Relaxed structures: MgGeP2

The Mg and Ge atoms of MgGeP2 were arranged in different patterns on the sites that they share. All patterns used one cell of 16 atoms with 8 of these sites, and the atoms and the lattice relaxed.

MgGeP2 (Fdd2), relaxed in r2SCAN (VASP):
{"group": "Fdd2", "cell": {"a": 8.141, "b": 8.141, "c": 10.615}, "sites": [["Ge", "8a", 0, 0, 0.75], ["Mg", "8a", 0, 0, 0.25], ["P", "16b", 0.015, 0.2651, 0.125]]}

MgGeP2 (P-4m2), relaxed in r2SCAN (VASP):
{"group": "P-4m2", "cell": {"a": 3.846, "c": 5.919}, "sites": [["Ge", "1a", 0, 0, 0], ["Mg", "1c", 0.5, 0.5, 0.5], ["P", "2g", 0, 0.5, 0.7691]]}

MgGeP2 (P-4m2), relaxed in PBEsol (VASP):
{"group": "P-4m2", "cell": {"a": 3.838, "c": 5.928}, "sites": [["Ge", "1a", 0, 0, 0], ["Mg", "1c", 0.5, 0.5, 0.5], ["P", "2g", 0, 0.5, 0.7691]]}

MgGeP2 (Amm2), relaxed in r2SCAN (VASP):
{"group": "Amm2", "cell": {"a": 8.057, "b": 7.904, "c": 11.259}, "sites": [["Ge", "4c", 0.2507, 0, 0.0091], ["Ge", "4e", 0.5, 0.2312, 0.2389], ["Mg", "4c", 0.2535, 0, 0.4915], ["Mg", "4d", 0, 0.2357, 0.2569], ["P", "2a", 0, 0, 0.388], ["P", "2a", 0, 0, 0.8939], ["P", "2b", 0.5, 0, 0.3639], ["P", "2b", 0.5, 0, 0.866], ["P", "8f", 0.262, 0.2457, 0.1238]]}

MgGeP2 (Amm2), relaxed in PBEsol (VASP):
{"group": "Amm2", "cell": {"a": 8.095, "b": 7.835, "c": 11.263}, "sites": [["Ge", "4c", 0.2523, 0, 0.008], ["Ge", "4e", 0.5, 0.2329, 0.2386], ["Mg", "4c", 0.2562, 0, 0.4909], ["Mg", "4d", 0, 0.235, 0.2554], ["P", "2a", 0, 0, 0.3913], ["P", "2a", 0, 0, 0.8954], ["P", "2b", 0.5, 0, 0.3635], ["P", "2b", 0.5, 0, 0.8665], ["P", "8f", 0.262, 0.2467, 0.1244]]}

MgGeP2 (Cm), relaxed in r2SCAN (VASP):
{"group": "Cm", "cell": {"a": 6.873, "b": 3.96, "c": 6.988, "beta": 109.12}, "sites": [["Ge", "2a", 0.4911, 0, 0.4744], ["Mg", "2a", 0.0063, 0, 0.0169], ["P", "2a", 0.3731, 0.5, 0.6204], ["P", "2a", 0.3796, 0, 0.1383]]}

MgGeP2 (Cm), relaxed in PBEsol (VASP):
{"group": "Cm", "cell": {"a": 6.849, "b": 3.958, "c": 6.987, "beta": 109.04}, "sites": [["Ge", "2a", 0.0084, 0.5, 0.5245], ["Mg", "2a", 0.4949, 0.5, 0.9846], ["P", "2a", 0.1205, 0.5, 0.8617], ["P", "2a", 0.1262, 0, 0.3793]]}
